Crystal record: Rh3CoGa2 (P2/m)

This crystal was built from Rh3PtGa2 (P2/m) by replacing Pt by Co.

Method
Structure relaxed by r2SCAN in a DFT program. Relaxed separately: the hybrid HSE06 and PBEsol.

Computing times, on virtual CPUs of a shared AMD EPYC server
Method | k-points | One run
r2SCAN | 8×13×6 | 2.1 min on 2 CPUs
PBEsol | 8×13×6 | 1.8 min on 1 CPU
HSE06 | 7×11×5 | 83 s on 8 CPUs
HISS | 7×11×5 | 76 s on 8 CPUs
PBEsol+DMFT (w2dynamics) | 12×8×6 | not given
One run is the wall time to compute the 6-atom cell from scratch, at fixed geometry with those k-points, plus any analysis of its bands, orbitals and charges, which differs between methods. DMFT's k-points and times are for primitive cells, which can have fewer atoms, and one run covers its bands and all the iterations of its loop.

To within 0.02 Å, the relaxed crystal has the higher symmetry Cmmm. In a test of crystals so near a higher symmetry, about one in twenty had stopped over 1 meV per atom short of its minimum. r2SCAN tends to overstate a metal's moments. HSE06 tends to make a metal's bands too wide and its moments too large, so a GGA is often nearer to measurement. The density of states is a broadened average over interpolated bands, and can be 20% or more from the value at the Fermi level itself. Bulk Rh3CoGa2 was computed with parallel spins. At its relaxed geometry under PBEsol, one antiparallel start ends within 15 meV per magnetic atom, so the true order is left open.

Structure
data_Rh3CoGa2
_symmetry_space_group_name_H-M 'P2/m'
_symmetry_Int_Tables_number 10
_cell_length_a 4.198
_cell_length_b 2.983
_cell_length_c 6.696
_cell_angle_alpha 90
_cell_angle_beta 108.28
_cell_angle_gamma 90
loop_
_atom_site_label
_atom_site_fract_x
_atom_site_fract_y
_atom_site_fract_z
Ga1 0.1615 0.5 0.323
Rh1 0 0 0
Rh2 0.3304 0 0.6607
Co1 0.5 0.5 0

Properties
Property | r2SCAN | HSE06 | PBEsol
Formation energy (eV/atom) | −0.498 | −0.809 | −0.423
Spin moment per atom (μB) | 0.49 | 0.50 | 0.46
Volume per atom (Å³) | 13.27 | 13.42 | 13.05
Bulk modulus (GPa) | n/a | n/a | 222
Density of states at E_F (states/eV per atom) | 0.40 | 0.16 | 1.02

It has no band gap in r2SCAN, and the states at the Fermi level are mainly Co d and Rh d. It has none in HSE06 or HISS either. Dynamical mean-field theory (PBEsol+DMFT in w2dynamics; U = 7.3 eV and J = 0.88 eV on Co d; U = 4.5 eV and J = 0.67 eV on Rh d) describes the paramagnet at 600 K. Such results depend on U and J. The paramagnet is a metal whose quasiparticles are damped, so its mass enhancement is rough. It has a mass enhancement of 6.9 and unscreened d moments of up to 1.9 μB.

Stability
At 0 K, r2SCAN finds no imaginary vibration at the zone centre.